Relaxed structures: NaTiO2

In NaTiO2, one Ti atom in 7 was replaced by Co, Zr or Pb. All runs used one cell of 28 atoms, in which the atoms and the lattice relaxed.

NaTiO2 (R3m), relaxed in r2SCAN+rVV10:
{"group": "R3m", "cell": {"a": 2.945, "c": 16.738}, "sites": [["Na", "3a", 0, 0, 0.1692], ["O", "3a", 0, 0, 0.4018], ["O", "3a", 0, 0, 0.5965], ["Ti", "3a", 0, 0, 0.9991]]}

Co substituting for Ti in NaTiO2 (R3m), 1 in 7, spin-polarized, relaxed in r2SCAN:
{"group": "R3", "cell": {"a": 7.881, "c": 16.664}, "sites": [["Co", "3a", 0, 0, 0.8596], ["Na", "3a", 0, 0, 0.6927], ["Na", "9b", 0.0525, 0.8182, 0.3548], ["Na", "9b", 0.1467, 0.4332, 0.6859], ["O", "3a", 0, 0, 0.2535], ["O", "3a", 0, 0, 0.4619], ["O", "9b", 0.0467, 0.8089, 0.1244], ["O", "9b", 0.0507, 0.7969, 0.9298], ["O", "9b", 0.1291, 0.412, 0.4536], ["O", "9b", 0.1428, 0.4293, 0.2576], ["Ti", "9b", 0.051, 0.8025, 0.5254], ["Ti", "9b", 0.1379, 0.4158, 0.857]]}

Co substituting for Ti in NaTiO2 (R3m), 1 in 7, spin-polarized, relaxed in PBEsol:
{"group": "R3", "cell": {"a": 7.825, "c": 16.699}, "sites": [["Co", "3a", 0, 0, 0.8592], ["Na", "3a", 0, 0, 0.6925], ["Na", "9b", 0.0514, 0.8165, 0.3546], ["Na", "9b", 0.1468, 0.4324, 0.6861], ["O", "3a", 0, 0, 0.2543], ["O", "3a", 0, 0, 0.4616], ["O", "9b", 0.0464, 0.8093, 0.1246], ["O", "9b", 0.0511, 0.7993, 0.929], ["O", "9b", 0.1313, 0.414, 0.4536], ["O", "9b", 0.1432, 0.4299, 0.2581], ["Ti", "9b", 0.0515, 0.8033, 0.5252], ["Ti", "9b", 0.1365, 0.4174, 0.8574]]}

Co substituting for Ti in NaTiO2 (R3m), 1 in 7, spin-polarized, relaxed in r2SCAN+rVV10:
{"group": "R3", "cell": {"a": 7.854, "c": 16.603}, "sites": [["Co", "3a", 0, 0, 0.8597], ["Na", "3a", 0, 0, 0.6926], ["Na", "9b", 0.0524, 0.8184, 0.3548], ["Na", "9b", 0.1468, 0.4331, 0.686], ["O", "3a", 0, 0, 0.2537], ["O", "3a", 0, 0, 0.4615], ["O", "9b", 0.047, 0.8091, 0.1239], ["O", "9b", 0.0507, 0.7974, 0.9303], ["O", "9b", 0.1298, 0.4126, 0.4534], ["O", "9b", 0.143, 0.4294, 0.2578], ["Ti", "9b", 0.0509, 0.8023, 0.5253], ["Ti", "9b", 0.1382, 0.4156, 0.857]]}

Zr substituting for Ti in NaTiO2 (R3m), 1 in 7, relaxed in r2SCAN:
{"group": "R3", "cell": {"a": 7.908, "c": 16.918}, "sites": [["Na", "3a", 0, 0, 0.5418], ["Na", "9b", 0.0481, 0.8078, 0.2123], ["Na", "9b", 0.1366, 0.4262, 0.5451], ["O", "3a", 0, 0, 0.1256], ["O", "3a", 0, 0, 0.3052], ["O", "9b", 0.0458, 0.8028, 0.7828], ["O", "9b", 0.047, 0.8048, 0.9803], ["O", "9b", 0.136, 0.4221, 0.314], ["O", "9b", 0.138, 0.4238, 0.1169], ["Ti", "9b", 0.0423, 0.8254, 0.3825], ["Ti", "9b", 0.1596, 0.4502, 0.7149], ["Zr", "3a", 0, 0, 0.7144]]}

Zr substituting for Ti in NaTiO2 (R3m), 1 in 7, relaxed in PBEsol:
{"group": "R3", "cell": {"a": 7.861, "c": 16.932}, "sites": [["Na", "3a", 0, 0, 0.7442], ["Na", "9b", 0.0455, 0.2401, 0.407], ["Na", "9b", 0.1418, 0.7147, 0.7405], ["O", "3a", 0, 0, 0.1627], ["O", "3a", 0, 0, 0.9782], ["O", "9b", 0.0467, 0.2405, 0.835], ["O", "9b", 0.0483, 0.2451, 0.6389], ["O", "9b", 0.1371, 0.714, 0.1691], ["O", "9b", 0.14, 0.7129, 0.9723], ["Ti", "9b", 0.0414, 0.2214, 0.2369], ["Ti", "9b", 0.1533, 0.7081, 0.5704], ["Zr", "3a", 0, 0, 0.5713]]}

Zr substituting for Ti in NaTiO2 (R3m), 1 in 7, relaxed in r2SCAN+rVV10:
{"group": "R3", "cell": {"a": 7.884, "c": 16.85}, "sites": [["Na", "3a", 0, 0, 0.6848], ["Na", "9b", 0.0483, 0.8077, 0.3551], ["Na", "9b", 0.1368, 0.4265, 0.6881], ["O", "3a", 0, 0, 0.2687], ["O", "3a", 0, 0, 0.4477], ["O", "9b", 0.0457, 0.8025, 0.9259], ["O", "9b", 0.0468, 0.8045, 0.1228], ["O", "9b", 0.1357, 0.4219, 0.4565], ["O", "9b", 0.1376, 0.4236, 0.2601], ["Ti", "9b", 0.0422, 0.825, 0.5253], ["Ti", "9b", 0.1591, 0.4499, 0.8579], ["Zr", "3a", 0, 0, 0.8572]]}

Pb substituting for Ti in NaTiO2 (R3m), 1 in 7, relaxed in r2SCAN:
{"group": "R3", "cell": {"a": 8.132, "c": 16.849}, "sites": [["Na", "3a", 0, 0, 0.321], ["Na", "9b", 0.0425, 0.2325, 0.9821], ["Na", "9b", 0.1497, 0.714, 0.3092], ["O", "3a", 0, 0, 0.5304], ["O", "3a", 0, 0, 0.7467], ["O", "9b", 0.0382, 0.4276, 0.8794], ["O", "9b", 0.0427, 0.2343, 0.4041], ["O", "9b", 0.1181, 0.7175, 0.7391], ["O", "9b", 0.1357, 0.6984, 0.5427], ["Pb", "3a", 0, 0, 0.1536], ["Ti", "9b", 0.0205, 0.2298, 0.8112], ["Ti", "9b", 0.1266, 0.6943, 0.1371]]}

Pb substituting for Ti in NaTiO2 (R3m), 1 in 7, relaxed in PBEsol:
{"group": "R3", "cell": {"a": 8.077, "c": 16.874}, "sites": [["Na", "3a", 0, 0, 0.5368], ["Na", "9b", 0.0487, 0.8174, 0.2141], ["Na", "9b", 0.1431, 0.4329, 0.5419], ["O", "3a", 0, 0, 0.1123], ["O", "3a", 0, 0, 0.324], ["O", "9b", 0.0353, 0.8047, 0.9824], ["O", "9b", 0.0518, 0.784, 0.7855], ["O", "9b", 0.0969, 0.3746, 0.3104], ["O", "9b", 0.1432, 0.4325, 0.1181], ["Pb", "3a", 0, 0, 0.705], ["Ti", "9b", 0.0339, 0.7995, 0.3858], ["Ti", "9b", 0.1307, 0.4359, 0.7135]]}

Pb substituting for Ti in NaTiO2 (R3m), 1 in 7, relaxed in r2SCAN+rVV10:
{"group": "R3", "cell": {"a": 8.103, "c": 16.777}, "sites": [["Na", "3a", 0, 0, 0.6796], ["Na", "9b", 0.0469, 0.8166, 0.3575], ["Na", "9b", 0.1438, 0.4345, 0.6846], ["O", "3a", 0, 0, 0.2538], ["O", "3a", 0, 0, 0.4689], ["O", "9b", 0.0317, 0.8022, 0.1236], ["O", "9b", 0.0516, 0.7853, 0.9279], ["O", "9b", 0.0946, 0.3716, 0.4535], ["O", "9b", 0.1416, 0.4326, 0.2628], ["Pb", "3a", 0, 0, 0.8463], ["Ti", "9b", 0.0283, 0.7938, 0.5295], ["Ti", "9b", 0.1246, 0.4366, 0.8556]]}
